Relaxed structures from a DFT study of Re on C's site in C (Fd-3m)

They can include metastable forms and reference structures, such as a clean host or a free molecule. Learned potentials proposed many of the starting structures, and made any amorphous part.

A periodic cell (C127Re, charge -3), relaxed in DD-RSH-CAM:
128
Lattice="7.1195 -7.1195 0 7.1195 0 7.1195 0 -7.1195 7.1195" pbc="T T T"
C 4.87 -3.981 1.325
C 3.144 -2.254 1.328
C 6.516 -5.643 1.486
C 1.508 -0.637 1.531
C 3.996 -4.898 2.222
C 2.224 -3.123 2.231
C 7.585 -8.495 2.264
C 5.745 -6.65 2.261
C 6.685 -7.563 3.107
C 4.867 -5.793 3.138
C 8.452 -5.794 3.114
C 3.112 -4.004 3.112
C 6.677 -3.981 3.137
C 1.339 -2.266 3.147
C 4.899 -2.228 3.11
C 3.147 -0.439 3.144
C 7.581 -10.234 4.002
C 5.785 -8.455 4.006
C 9.346 -8.461 4.013
C 4.002 -6.668 3.999
C 7.564 -6.677 4.001
C 2.227 -4.888 3.992
C 5.777 -4.891 4.012
C 3.997 -3.115 4.003
C 6.676 -9.347 4.893
C 4.893 -7.565 4.894
C 8.454 -7.56 4.898
C 3.147 -5.791 4.861
C 6.673 -5.787 4.893
C 10.234 -5.786 4.896
C 1.339 -3.964 4.858
C 4.899 -4.003 4.895
C 8.456 -4.005 4.894
C 3.112 -2.226 4.893
C 6.677 -2.249 4.867
C 4.867 -0.437 4.867
C 7.585 -11.974 5.74
C 2.269 -6.652 5.728
C 5.788 -10.232 5.782
C 9.344 -10.227 5.774
C 4.004 -8.453 5.784
C 7.566 -8.451 5.786
C 11.115 -8.452 5.783
C 5.782 -6.675 5.782
C 9.341 -6.678 5.782
C 4.01 -4.888 5.777
C 7.562 -4.895 5.783
C 5.776 -3.125 5.779
C 1.51 -5.591 6.472
C 6.516 -0.588 6.519
C 6.684 -11.13 6.673
C 4.895 -9.344 6.67
C 8.453 -9.34 6.675
C 3.111 -7.561 6.676
C 6.675 -7.565 6.672
C 10.236 -7.565 6.671
C 4.895 -5.785 6.672
C 8.456 -5.784 6.673
C 12.012 -5.79 6.678
C 3.144 -3.976 6.677
C 6.673 -4.005 6.674
C 10.233 -4.009 6.672
C 4.87 -2.249 6.68
C 8.452 -2.225 6.68
C 9.387 -11.964 7.538
C 12.868 -8.485 7.539
Re 7.636 -13.793 7.561
C 5.748 -11.984 7.586
C 4.003 -10.237 7.568
C 7.563 -10.237 7.56
C 11.123 -10.232 7.556
C 2.268 -8.505 7.587
C 5.783 -8.456 7.562
C 9.341 -8.454 7.561
C 3.997 -6.675 7.562
C 7.561 -6.675 7.562
C 11.12 -6.675 7.562
C 5.783 -4.893 7.563
C 9.341 -4.896 7.563
C 7.563 -3.113 7.564
C 8.452 -11.125 8.445
C 12.012 -7.56 8.447
C 3.111 -5.789 8.448
C 8.453 -4.01 8.449
C 6.673 -9.345 8.451
C 10.233 -9.341 8.452
C 4.895 -7.565 8.453
C 8.456 -7.566 8.451
C 6.675 -5.785 8.452
C 10.236 -5.785 8.453
C 4.895 -4.005 8.454
C 6.684 -2.219 8.451
C 11.124 -12.016 9.341
C 5.776 -10.225 9.346
C 9.338 -10.232 9.341
C 12.907 -10.238 9.342
C 4.01 -8.461 9.347
C 7.562 -8.455 9.341
C 11.118 -8.449 9.337
C 5.782 -6.674 9.343
C 9.341 -6.672 9.342
C 7.566 -4.899 9.338
C 9.388 -13.818 9.396
C 7.538 -11.981 9.38
C 10.23 -11.125 10.231
C 8.456 -9.345 10.231
C 12.016 -9.343 10.232
C 6.673 -7.563 10.232
C 10.234 -7.563 10.228
C 4.893 -5.784 10.23
C 8.454 -5.79 10.226
C 6.676 -4.002 10.232
C 11.122 -13.802 11.125
C 9.339 -12.015 11.126
C 12.905 -12.015 11.119
C 7.555 -10.235 11.122
C 11.122 -10.235 11.122
C 5.777 -8.458 11.113
C 9.339 -8.454 11.117
C 7.564 -6.672 11.123
C 12.016 -11.126 12.012
C 10.23 -9.344 12.013
C 8.452 -7.556 12.011
C 6.685 -5.787 12.017
C 12.865 -13.819 12.863
C 11.118 -12.02 12.907
C 9.338 -10.237 12.903
C 7.538 -8.488 12.863

A periodic cell (C127Re, charge -2, net moment 1 μB), relaxed in DD-RSH-CAM:
128
Lattice="7.1195 -7.1195 0 7.1195 0 7.1195 0 -7.1195 7.1195" pbc="T T T"
C 4.869 -3.979 1.325
C 3.142 -2.252 1.328
C 6.513 -5.633 1.488
C 1.505 -0.628 1.52
C 3.995 -4.893 2.224
C 2.224 -3.123 2.228
C 7.586 -8.497 2.267
C 5.743 -6.65 2.262
C 6.681 -7.562 3.112
C 4.868 -5.79 3.138
C 8.451 -5.79 3.115
C 3.112 -4.005 3.11
C 6.677 -3.979 3.137
C 1.332 -2.258 3.143
C 4.897 -2.224 3.11
C 3.144 -0.439 3.141
C 7.574 -10.233 4.002
C 5.784 -8.452 4.005
C 9.345 -8.459 4.011
C 4.002 -6.668 3.999
C 7.562 -6.675 4.002
C 2.226 -4.888 3.992
C 5.777 -4.891 4.011
C 4 -3.114 4.002
C 6.675 -9.344 4.892
C 4.893 -7.564 4.893
C 8.454 -7.561 4.896
C 3.144 -5.789 4.862
C 6.674 -5.785 4.893
C 10.233 -5.785 4.894
C 1.332 -3.97 4.861
C 4.897 -4.003 4.894
C 8.454 -4.004 4.893
C 3.112 -2.223 4.893
C 6.677 -2.248 4.867
C 4.867 -0.437 4.865
C 7.586 -11.969 5.737
C 2.268 -6.649 5.731
C 5.785 -10.231 5.783
C 9.344 -10.225 5.776
C 4.003 -8.451 5.784
C 7.563 -8.452 5.784
C 11.114 -8.454 5.78
C 5.782 -6.674 5.782
C 9.341 -6.675 5.782
C 4.01 -4.889 5.777
C 7.561 -4.894 5.783
C 5.777 -3.123 5.779
C 1.505 -5.6 6.484
C 6.513 -0.594 6.516
C 6.68 -11.124 6.673
C 4.894 -9.343 6.67
C 8.453 -9.34 6.673
C 3.114 -7.56 6.675
C 6.674 -7.564 6.671
C 10.233 -7.563 6.672
C 4.895 -5.784 6.671
C 8.454 -5.784 6.672
C 12.01 -5.788 6.676
C 3.143 -3.976 6.676
C 6.673 -4.005 6.673
C 10.233 -4.005 6.672
C 4.869 -2.249 6.678
C 8.451 -2.227 6.678
C 9.386 -11.965 7.536
C 12.863 -8.489 7.539
Re 7.61 -13.792 7.561
C 5.744 -11.978 7.584
C 4.002 -10.235 7.567
C 7.562 -10.234 7.56
C 11.122 -10.231 7.556
C 2.267 -8.502 7.587
C 5.782 -8.454 7.561
C 9.341 -8.453 7.561
C 4 -6.674 7.561
C 7.561 -6.673 7.561
C 11.12 -6.674 7.562
C 5.782 -4.893 7.562
C 9.341 -4.895 7.562
C 7.562 -3.114 7.563
C 8.451 -11.121 8.445
C 12.011 -7.559 8.447
C 3.114 -5.787 8.448
C 8.453 -4.007 8.45
C 6.673 -9.342 8.451
C 10.233 -9.342 8.451
C 4.895 -7.564 8.451
C 8.454 -7.563 8.451
C 6.674 -5.784 8.451
C 10.233 -5.784 8.451
C 4.894 -4.004 8.453
C 6.68 -2.224 8.45
C 11.122 -12.015 9.339
C 5.777 -10.224 9.344
C 9.338 -10.232 9.339
C 12.905 -10.236 9.34
C 4.01 -8.458 9.346
C 7.561 -8.453 9.341
C 11.119 -8.449 9.338
C 5.782 -6.673 9.341
C 9.34 -6.673 9.341
C 7.563 -4.896 9.339
C 9.387 -13.817 9.391
C 7.539 -11.976 9.381
C 10.231 -11.124 10.23
C 8.454 -9.343 10.23
C 12.015 -9.342 10.23
C 6.673 -7.562 10.23
C 10.233 -7.563 10.23
C 4.894 -5.783 10.23
C 8.454 -5.786 10.228
C 6.675 -4.003 10.231
C 11.121 -13.799 11.123
C 9.338 -12.015 11.124
C 12.904 -12.015 11.118
C 7.556 -10.233 11.122
C 11.121 -10.233 11.121
C 5.777 -8.456 11.112
C 9.338 -8.451 11.118
C 7.562 -6.672 11.121
C 12.014 -11.125 12.012
C 10.231 -9.342 12.012
C 8.451 -7.557 12.008
C 6.681 -5.785 12.011
C 12.862 -13.816 12.861
C 11.119 -12.017 12.905
C 9.338 -10.235 12.903
C 7.539 -8.49 12.862

A periodic cell (C127Re, charge +2, net moment 1 μB), relaxed in DD-RSH-CAM:
128
Lattice="7.1195 -7.1195 0 7.1195 0 7.1195 0 -7.1195 7.1195" pbc="T T T"
C 4.853 -3.971 1.348
C 3.13 -2.234 1.33
C 1.473 -0.497 1.38
C 6.49 -5.598 1.563
C 7.542 -8.455 2.222
C 3.982 -4.89 2.232
C 2.222 -3.114 2.219
C 5.726 -6.664 2.284
C 6.669 -7.557 3.126
C 4.861 -5.779 3.147
C 8.46 -5.783 3.126
C 3.107 -3.999 3.115
C 6.67 -3.974 3.145
C 1.343 -2.227 3.114
C 4.891 -2.222 3.11
C 3.13 -0.443 3.121
C 7.556 -10.238 4.006
C 5.786 -8.459 4.007
C 9.341 -8.451 4.001
C 4.01 -6.678 4.003
C 7.565 -6.673 4.009
C 2.232 -4.901 3.998
C 5.781 -4.892 4.016
C 4.001 -3.115 4.002
C 6.678 -9.347 4.898
C 4.907 -7.567 4.894
C 8.454 -7.565 4.894
C 3.161 -5.786 4.862
C 6.679 -5.785 4.898
C 10.232 -5.788 4.894
C 1.36 -4.006 4.894
C 4.899 -4.005 4.893
C 8.458 -4.008 4.895
C 6.67 -2.258 4.861
C 3.108 -2.228 4.887
C 4.854 -0.461 4.859
C 2.314 -6.682 5.73
C 7.545 -12.011 5.781
C 5.782 -10.235 5.784
C 9.351 -10.23 5.788
C 4.023 -8.463 5.778
C 7.566 -8.456 5.785
C 11.102 -8.464 5.777
C 5.793 -6.678 5.784
C 9.339 -6.676 5.784
C 4.028 -4.893 5.779
C 7.567 -4.897 5.785
C 5.781 -3.129 5.779
C 6.492 -0.68 6.488
C 1.633 -5.679 6.569
C 6.667 -11.111 6.694
C 4.903 -9.347 6.676
C 8.456 -9.344 6.674
C 3.158 -7.574 6.666
C 6.681 -7.566 6.674
C 10.224 -7.569 6.672
C 4.913 -5.785 6.673
C 8.454 -5.787 6.674
C 11.984 -5.793 6.681
C 3.161 -3.975 6.673
C 6.679 -4.011 6.672
C 10.232 -4.007 6.675
C 4.861 -2.26 6.666
C 8.46 -2.24 6.67
Re 7.418 -13.664 7.429
C 5.716 -11.963 7.592
C 9.433 -11.962 7.571
C 3.996 -10.228 7.563
C 7.567 -10.229 7.569
C 11.13 -10.235 7.566
C 2.265 -8.478 7.551
C 5.791 -8.455 7.563
C 9.341 -8.456 7.565
C 12.846 -8.517 7.554
C 4.029 -6.676 7.563
C 7.566 -6.677 7.564
C 11.104 -6.679 7.567
C 5.793 -4.897 7.565
C 9.339 -4.896 7.563
C 7.565 -3.122 7.561
C 6.669 -2.239 8.445
C 8.462 -11.111 8.453
C 6.677 -9.341 8.456
C 10.236 -9.344 8.453
C 4.908 -7.566 8.453
C 8.455 -7.566 8.454
C 11.994 -7.564 8.452
C 3.158 -5.779 8.462
C 6.681 -5.787 8.454
C 10.224 -5.784 8.457
C 4.907 -4.006 8.455
C 8.454 -4.007 8.453
C 5.777 -10.221 9.349
C 9.35 -10.231 9.347
C 12.906 -10.239 9.347
C 4.009 -8.452 9.34
C 7.566 -8.456 9.343
C 11.119 -8.459 9.346
C 5.791 -6.676 9.343
C 9.341 -6.678 9.344
C 7.566 -4.897 9.344
C 9.384 -13.784 9.364
C 7.565 -11.965 9.397
C 11.143 -12.011 9.351
C 10.241 -11.126 10.235
C 8.458 -9.344 10.232
C 12.018 -9.347 10.234
C 6.677 -7.569 10.229
C 10.236 -7.565 10.232
C 4.903 -5.788 10.235
C 8.456 -5.786 10.231
C 6.678 -4.011 10.235
C 11.116 -13.795 11.116
C 9.347 -12.013 11.127
C 12.902 -12.016 11.123
C 7.568 -10.236 11.123
C 11.126 -10.237 11.124
C 5.777 -8.461 11.108
C 9.35 -8.46 11.119
C 7.567 -6.681 11.117
C 12.016 -11.129 12.016
C 10.241 -9.348 12.014
C 8.462 -7.565 11.999
C 6.668 -5.807 12
C 12.837 -13.823 12.852
C 11.115 -12.014 12.902
C 9.347 -10.241 12.9
C 7.565 -8.512 12.853

A periodic cell (C127Re, charge +2, net moment 3 μB), relaxed in DD-RSH-CAM:
128
Lattice="7.1195 -7.1195 0 7.1195 0 7.1195 0 -7.1195 7.1195" pbc="T T T"
C 4.865 -3.976 1.334
C 3.138 -2.251 1.333
C 6.501 -5.6 1.517
C 1.505 -0.606 1.492
C 3.997 -4.891 2.227
C 2.231 -3.124 2.226
C 7.584 -8.501 2.268
C 5.74 -6.661 2.273
C 6.675 -7.564 3.128
C 4.865 -5.783 3.142
C 8.453 -5.786 3.127
C 3.111 -4.005 3.112
C 6.67 -3.976 3.142
C 1.333 -2.251 3.138
C 4.893 -2.224 3.111
C 3.138 -0.446 3.138
C 7.57 -10.235 4.002
C 5.787 -8.456 4.007
C 9.35 -8.458 4.012
C 4.006 -6.673 4.004
C 7.568 -6.674 4.011
C 2.231 -4.892 3.993
C 5.784 -4.892 4.014
C 4.008 -3.115 4.002
C 6.673 -9.343 4.894
C 4.894 -7.564 4.894
C 8.453 -7.565 4.897
C 3.138 -5.784 4.867
C 6.672 -5.784 4.898
C 10.232 -5.785 4.894
C 1.333 -3.979 4.867
C 4.893 -4.006 4.894
C 8.453 -4.007 4.894
C 6.67 -2.254 4.863
C 3.111 -2.225 4.893
C 4.865 -0.447 4.863
C 7.584 -11.968 5.736
C 2.272 -6.663 5.739
C 5.787 -10.23 5.782
C 9.35 -10.225 5.779
C 4.012 -8.455 5.782
C 7.568 -8.453 5.784
C 11.116 -8.459 5.778
C 5.79 -6.675 5.784
C 9.347 -6.674 5.784
C 4.017 -4.893 5.78
C 7.569 -4.897 5.784
C 5.784 -3.127 5.779
C 1.506 -5.623 6.512
C 6.501 -0.631 6.488
C 6.675 -11.109 6.673
C 4.894 -9.343 6.673
C 8.453 -9.339 6.672
C 3.129 -7.565 6.672
C 6.673 -7.564 6.673
C 10.228 -7.565 6.672
C 4.897 -5.784 6.672
C 8.452 -5.786 6.673
C 12 -5.787 6.673
C 3.138 -3.979 6.671
C 6.672 -4.01 6.672
C 10.232 -4.007 6.673
C 4.865 -2.254 6.67
C 8.454 -2.24 6.673
C 12.86 -8.505 7.55
Re 7.53 -13.795 7.562
C 5.74 -11.964 7.575
C 9.391 -11.972 7.551
C 4.006 -10.233 7.564
C 7.568 -10.226 7.562
C 11.126 -10.236 7.56
C 2.272 -8.497 7.574
C 5.79 -8.453 7.562
C 9.347 -8.453 7.562
C 4.016 -6.675 7.562
C 7.569 -6.675 7.562
C 11.12 -6.675 7.562
C 5.79 -4.897 7.562
C 9.347 -4.896 7.562
C 7.568 -3.124 7.562
C 8.454 -11.11 8.452
C 6.672 -9.339 8.453
C 10.232 -9.343 8.452
C 4.897 -7.565 8.453
C 8.452 -7.564 8.451
C 12 -7.563 8.451
C 3.129 -5.785 8.452
C 6.672 -5.786 8.451
C 10.228 -5.784 8.453
C 4.894 -4.006 8.452
C 8.453 -4.01 8.453
C 6.675 -2.241 8.452
C 11.131 -12.014 9.343
C 5.784 -10.222 9.345
C 9.348 -10.23 9.343
C 12.906 -10.239 9.343
C 4.017 -8.457 9.345
C 7.569 -8.453 9.34
C 11.124 -8.456 9.343
C 5.79 -6.674 9.34
C 9.347 -6.675 9.341
C 7.568 -4.896 9.341
C 9.391 -13.806 9.385
C 7.558 -11.967 9.39
C 10.233 -11.124 10.232
C 8.453 -9.343 10.23
C 12.013 -9.345 10.232
C 6.672 -7.565 10.227
C 10.232 -7.564 10.231
C 4.894 -5.785 10.231
C 8.453 -5.785 10.227
C 6.673 -4.006 10.231
C 11.126 -13.796 11.12
C 9.348 -12.013 11.126
C 12.906 -12.013 11.117
C 7.567 -10.235 11.122
C 11.127 -10.235 11.122
C 5.783 -8.458 11.11
C 9.348 -8.456 11.118
C 7.568 -6.675 11.113
C 12.013 -11.125 12.012
C 10.233 -9.345 12.012
C 8.453 -7.564 11.997
C 6.675 -5.786 11.996
C 12.859 -13.808 12.851
C 11.124 -12.013 12.901
C 9.348 -10.239 12.901
C 7.558 -8.502 12.854
